Relaxed structures: HfRh6Ga

In HfRh6Ga, every Hf atom was replaced by Ti, Zr, Nb or Ta. Each began in the structure of HfRh6Ga, and the atoms and the lattice relaxed within its symmetry.

HfRh6Ga (P4/mmm), relaxed in PBEsol (Quantum ESPRESSO):
{"group": "P4/mmm", "cell": {"a": 5.457, "c": 3.82}, "sites": [["Ga", "1c", 0.5, 0.5, 0], ["Hf", "1a", 0, 0, 0], ["Rh", "2f", 0, 0.5, 0], ["Rh", "4k", 0.257, 0.257, 0.5]]}

TiRh6Ga (P4/mmm), relaxed in PBEsol (Quantum ESPRESSO):
{"group": "P4/mmm", "cell": {"a": 5.371, "c": 3.791}, "sites": [["Ga", "1c", 0.5, 0.5, 0], ["Rh", "2f", 0, 0.5, 0], ["Rh", "4k", 0.2508, 0.2508, 0.5], ["Ti", "1a", 0, 0, 0]]}

ZrRh6Ga (P4/mmm), relaxed in PBEsol (Quantum ESPRESSO):
{"group": "P4/mmm", "cell": {"a": 5.464, "c": 3.829}, "sites": [["Ga", "1c", 0.5, 0.5, 0], ["Rh", "2f", 0, 0.5, 0], ["Rh", "4k", 0.2577, 0.2577, 0.5], ["Zr", "1a", 0, 0, 0]]}

NbRh6Ga (P4/mmm), relaxed in PBEsol (Quantum ESPRESSO):
{"group": "P4/mmm", "cell": {"a": 5.418, "c": 3.796}, "sites": [["Ga", "1c", 0.5, 0.5, 0], ["Nb", "1a", 0, 0, 0], ["Rh", "2f", 0, 0.5, 0], ["Rh", "4k", 0.2514, 0.2514, 0.5]]}
